Relaxed structures: Rh2Co3Cu3Al8

Shear strain was applied to Rh2Co3Cu3Al8 between [100] and [010]. The strain is the decrease of the right angle between them, in hundredths of a radian. Indices refer to the conventional cell of the ordered crystal (Pmm2). On the tetragonal axes of the simpler crystal in which Co and Cu aren't told apart, [010] is of the type <100> and [100] is of the type <100>. Only the atoms relaxed in the strained cells.

Rh2Co3Cu3Al8 (Pmm2), +1.12% shear strain between [100] and [010], spin-polarized, relaxed in PBEsol (VASP):
{"group": "P2", "cell": {"a": 2.903, "b": 11.654, "c": 5.838, "beta": 90.64}, "sites": [["Al", "2e", 0.0001, 0.6332, 0.2493], ["Al", "2e", 0.0001, 0.8669, 0.2521], ["Al", "2e", 0.0003, 0.3719, 0.241], ["Al", "2e", 0.0003, 0.1278, 0.2414], ["Co", "1c", 0.5, 0.2499, 0], ["Co", "1c", 0.5, 0.7489, 0], ["Co", "1d", 0.5, 0.7469, 0.5], ["Cu", "1c", 0.5, 0.5045, 0], ["Cu", "1d", 0.5, 0.2509, 0.5], ["Cu", "1d", 0.5, 0.5022, 0.5], ["Rh", "1c", 0.5, 0.9964, 0], ["Rh", "1d", 0.5, 0.0007, 0.5]]}

Rh2Co3Cu3Al8 (Pmm2), +2.25% shear strain between [100] and [010], spin-polarized, relaxed in PBEsol (VASP):
{"group": "P2", "cell": {"a": 2.904, "b": 11.654, "c": 5.838, "beta": 91.29}, "sites": [["Al", "2e", 0.0002, 0.6332, 0.2493], ["Al", "2e", 0.0002, 0.8669, 0.2521], ["Al", "2e", 0.0006, 0.372, 0.241], ["Al", "2e", 0.0007, 0.1278, 0.2414], ["Co", "1c", 0.5, 0.2499, 0], ["Co", "1c", 0.5, 0.7489, 0], ["Co", "1d", 0.5, 0.7469, 0.5], ["Cu", "1c", 0.5, 0.5045, 0], ["Cu", "1d", 0.5, 0.2509, 0.5], ["Cu", "1d", 0.5, 0.5022, 0.5], ["Rh", "1c", 0.5, 0.9964, 0], ["Rh", "1d", 0.5, 0.0007, 0.5]]}

Rh2Co3Cu3Al8 (Pmm2), +3.38% shear strain between [100] and [010], spin-polarized, relaxed in PBEsol (VASP):
{"group": "P2", "cell": {"a": 2.904, "b": 11.654, "c": 5.839, "beta": 91.94}, "sites": [["Al", "2e", 0.0003, 0.6332, 0.2493], ["Al", "2e", 0.0003, 0.8668, 0.2521], ["Al", "2e", 0.0009, 0.372, 0.241], ["Al", "2e", 0.001, 0.1279, 0.2414], ["Co", "1c", 0.5, 0.2499, 0], ["Co", "1c", 0.5, 0.7489, 0], ["Co", "1d", 0.5, 0.7469, 0.5], ["Cu", "1c", 0.5, 0.5045, 0], ["Cu", "1d", 0.5, 0.2509, 0.5], ["Cu", "1d", 0.5, 0.5022, 0.5], ["Rh", "1c", 0.5, 0.9964, 0], ["Rh", "1d", 0.5, 0.0007, 0.5]]}
